Relaxed structures: MnCoPt6

Shear strain was applied to MnCoPt6 between [001] and [100]. The strain is the decrease of the right angle between them, in hundredths of a radian. Only the atoms relaxed in the strained cells.

MnCoPt6 (P4/mmm), +2.25% shear strain between [001] and [100], spin-polarized, relaxed in PBEsol (VASP):
{"group": "P2/m", "cell": {"a": 3.849, "b": 3.849, "c": 7.728, "beta": 91.29}, "sites": [["Co", "1c", 0, 0, 0.5], ["Mn", "1a", 0, 0, 0], ["Pt", "1e", 0.5, 0.5, 0], ["Pt", "1h", 0.5, 0.5, 0.5], ["Pt", "2m", 0.4997, 0, 0.2531], ["Pt", "2n", 0.0006, 0.5, 0.7469]]}

MnCoPt6 (P4/mmm), +4.5% shear strain between [001] and [100], spin-polarized, relaxed in PBEsol (VASP):
{"group": "P2/m", "cell": {"a": 3.85, "b": 3.849, "c": 7.729, "beta": 92.58}, "sites": [["Co", "1c", 0, 0, 0.5], ["Mn", "1a", 0, 0, 0], ["Pt", "1e", 0.5, 0.5, 0], ["Pt", "1h", 0.5, 0.5, 0.5], ["Pt", "2m", 0.4994, 0, 0.253], ["Pt", "2n", 0.0013, 0.5, 0.7467]]}

MnCoPt6 (P4/mmm), +6.75% shear strain between [001] and [100], spin-polarized, relaxed in PBEsol (VASP):
{"group": "P2/m", "cell": {"a": 3.851, "b": 3.849, "c": 7.732, "beta": 93.87}, "sites": [["Co", "1c", 0, 0, 0.5], ["Mn", "1a", 0, 0, 0], ["Pt", "1e", 0.5, 0.5, 0], ["Pt", "1h", 0.5, 0.5, 0.5], ["Pt", "2m", 0.4991, 0, 0.2529], ["Pt", "2n", 0.002, 0.5, 0.7466]]}
